Computed properties of InGa3Sb4Se4Te8 (Pm)

InGa3Sb4Se4Te8 was derived from InSbSeTe2 (R3m; itself made from Sb2Te3 by substitution) by replacing 75% of the In by Ga in an ordered pattern.

Method
The geometry is from rev-vdW-DF2 (Quantum ESPRESSO, 50 Ry cutoff) under symmetry constraints. Values from r2SCAN+D3(BJ) (VASP) follow a separate relaxation.

Computing times, on virtual CPUs of a shared Intel Xeon server
Method | k-points | One run
rev-vdW-DF2 (Quantum ESPRESSO) | 5×3×1 | 13 min on 8 CPUs
r2SCAN+D3(BJ) (VASP) | 5×3×1 | not given
One run is the wall time to compute the 20-atom cell from scratch, at fixed geometry with those k-points, plus any analysis of its bands, orbitals and charges, which differs between methods.

A machine-learned potential finds that this structure, once disturbed, distorts and gains at least 5 meV per atom.

Structure
The crystal is monoclinic (Pm). Its primitive cell in POSCAR format:
InGa3Sb4Se4Te8
1.0
-2.0568 3.5625 0
-6.3544 -3.6687 -0.2252
2.6309 1.519 19.2009
Se Ga In Sb Te
4 3 1 4 8
Direct
0 0.8974 0.6893
0.5 0.3917 0.6864
0 0.9622 0.9938
0.5 0.467 0.9857
0 0.8444 0.3988
0.5 0.3432 0.3999
0 0.312 0.8913
0.5 0.7924 0.904
0 0.6934 0.0829
0.5 0.1986 0.0895
0 0.2064 0.6058
0.5 0.7094 0.6095
0.5 0.0976 0.8272
0 0.5842 0.8173
0 0.1292 0.3281
0.5 0.6281 0.3282
0.5 0.8996 0.1769
0 0.4024 0.1807
0.5 0.9683 0.5017
0 0.4725 0.5028

In has 3 Se at 2.83 to 3.11 and 3 Te at 2.91 to 2.92 Å; Sb has 3 Se at 2.78 to 3.08 and 3 Te at 2.94 to 3.20 Å.

Properties
Method | Formation energy (eV/atom) | Volume per atom (Å³)
rev-vdW-DF2 | −0.198 | 28.84
r2SCAN+D3(BJ) | −0.251 | 29.00